Computed properties of Li2SrGa2 (I4/mmm)

The starting structure is that of SrAg2Si2 (I4/mmm), with Si replaced by Ga and Ag replaced by Li.

We optimised the atoms and lattice with plane-wave PBEsol in VASP, keeping the symmetry. For comparison we relaxed it with the machine-learned potential PET-OMat-S and SCAN (GPAW).

Computing times, on virtual CPUs of a shared server
Method | k-points | One run
PBEsol (VASP) | 8×8×8 | not given
SCAN (GPAW) | 8×8×8 | 2.2 min on 2 CPUs
PET-OMat-S | n/a | under 1 s on 1 CPU
One run is the wall time to compute the 5-atom cell from scratch, at fixed geometry with those k-points, plus any analysis of its bands, orbitals and charges, which differs between methods.

The density of states is a broadened average over interpolated bands, and can be 20% or more from the value at the Fermi level itself. The k-mesh alone can make changes of about 3% in the density of states, so its trend here is hardly resolved.

Property | PBEsol | PET-OMat-S | SCAN
Formation energy (eV/atom) | −0.298 | −0.289 | −0.330
Volume per atom (Å³) | 21.35 | 22.41 | 21.97
Bulk modulus (GPa) | 32 | 32 | n/a
Density of states at E_F (states/eV per atom) | 0.31 | n/a | 0.29
Shear modulus (GPa) | 19 | 14 | n/a
Highest phonon at Γ (cm⁻¹) | 353 | 330 | n/a

It has no band gap in PBEsol.

At 0 K, PBEsol finds no imaginary vibration at the zone centre, though PET-OMat-S finds it unstable, with imaginary vibration in a supercell of 40 atoms (down to 48i cm⁻¹).

The crystal is tetragonal, I4/mmm (No. 139), with a = 4.795 Å, c = 9.286 Å. Its sites are Li 4d (0, 1/2, 1/4); Ga 4e (0, 0, 0.370); Sr 2a (0, 0, 0).